Relaxed structures: LaGaN2

A uniaxial stress strained LaGaN2 along [0001]. Positive strain is tensile. Indices refer to the conventional cell of the ordered crystal (P3121). The atoms and the rest of the lattice relaxed, so that the only stress is the imposed one.

LaGaN2 (P3121), relaxed in HSE06 (VASP):
{"group": "P3_121", "cell": {"a": 5.663, "c": 6.52}, "sites": [["Ga", "3b", 0, 0.4142, "1/6"], ["La", "3a", 0, 0.3481, "2/3"], ["N", "6c", 0.1033, 0.6905, 0.9457]]}

LaGaN2 (P3121), -1.2% uniaxial strain along [0001], relaxed in HSE06 (VASP):
{"group": "P3_121", "cell": {"a": 5.68, "c": 6.442}, "sites": [["Ga", "3b", 0, 0.4149, "1/6"], ["La", "3a", 0, 0.3464, "2/3"], ["N", "6c", 0.1036, 0.6919, 0.9453]]}

LaGaN2 (P3121), -1.2% uniaxial strain along [0001], relaxed in PBEsol (VASP):
{"group": "P3_121", "cell": {"a": 5.661, "c": 6.415}, "sites": [["Ga", "3b", 0, 0.4137, "1/6"], ["La", "3a", 0, 0.346, "2/3"], ["N", "6c", 0.1016, 0.6908, 0.9447]]}

LaGaN2 (P3121), -1.2% uniaxial strain along [0001], relaxed in r2SCAN (VASP):
{"group": "P3_121", "cell": {"a": 5.698, "c": 6.456}, "sites": [["Ga", "3b", 0, 0.4151, "1/6"], ["La", "3a", 0, 0.3457, "2/3"], ["N", "6c", 0.104, 0.6921, 0.9455]]}

LaGaN2 (P3121), -2.4% uniaxial strain along [0001], relaxed in HSE06 (VASP):
{"group": "P3_121", "cell": {"a": 5.697, "c": 6.364}, "sites": [["Ga", "3b", 0, 0.4157, "1/6"], ["La", "3a", 0, 0.3447, "2/3"], ["N", "6c", 0.1038, 0.6934, 0.9448]]}

LaGaN2 (P3121), -2.4% uniaxial strain along [0001], relaxed in PBEsol (VASP):
{"group": "P3_121", "cell": {"a": 5.679, "c": 6.337}, "sites": [["Ga", "3b", 0, 0.4145, "1/6"], ["La", "3a", 0, 0.3442, "2/3"], ["N", "6c", 0.1018, 0.6923, 0.9442]]}

LaGaN2 (P3121), -2.4% uniaxial strain along [0001], relaxed in r2SCAN (VASP):
{"group": "P3_121", "cell": {"a": 5.715, "c": 6.378}, "sites": [["Ga", "3b", 0, 0.4158, "1/6"], ["La", "3a", 0, 0.3439, "2/3"], ["N", "6c", 0.1043, 0.6935, 0.9449]]}

LaGaN2 (P3121), -3.6% uniaxial strain along [0001], relaxed in HSE06 (VASP):
{"group": "P3_121", "cell": {"a": 5.715, "c": 6.285}, "sites": [["Ga", "3b", 0, 0.4167, "1/6"], ["La", "3a", 0, 0.3429, "2/3"], ["N", "6c", 0.1042, 0.6948, 0.9442]]}

LaGaN2 (P3121), -3.6% uniaxial strain along [0001], relaxed in PBEsol (VASP):
{"group": "P3_121", "cell": {"a": 5.697, "c": 6.259}, "sites": [["Ga", "3b", 0, 0.4157, "1/6"], ["La", "3a", 0, 0.3428, "2/3"], ["N", "6c", 0.1022, 0.6939, 0.9435]]}

LaGaN2 (P3121), -3.6% uniaxial strain along [0001], relaxed in r2SCAN (VASP):
{"group": "P3_121", "cell": {"a": 5.733, "c": 6.299}, "sites": [["Ga", "3b", 0, 0.4167, "1/6"], ["La", "3a", 0, 0.3422, "2/3"], ["N", "6c", 0.1045, 0.6949, 0.9443]]}

LaGaN2 (P3121), -3.6% uniaxial strain along [0001], other dimensions held, relaxed in HSE06 (VASP):
{"group": "P3_121", "cell": {"a": 5.663, "c": 6.285}, "sites": [["Ga", "3b", 0, 0.4155, "1/6"], ["La", "3a", 0, 0.3432, "2/3"], ["N", "6c", 0.1034, 0.694, 0.9446]]}

LaGaN2 (P3121), -3.6% uniaxial strain along [0001], other dimensions held, relaxed in PBEsol (VASP):
{"group": "P3_121", "cell": {"a": 5.644, "c": 6.259}, "sites": [["Ga", "3b", 0, 0.4142, "1/6"], ["La", "3a", 0, 0.3429, "2/3"], ["N", "6c", 0.1014, 0.693, 0.944]]}

LaGaN2 (P3121), -3.6% uniaxial strain along [0001], other dimensions held, relaxed in r2SCAN (VASP):
{"group": "P3_121", "cell": {"a": 5.68, "c": 6.299}, "sites": [["Ga", "3b", 0, 0.4156, "1/6"], ["La", "3a", 0, 0.3425, "2/3"], ["N", "6c", 0.1038, 0.6941, 0.9447]]}
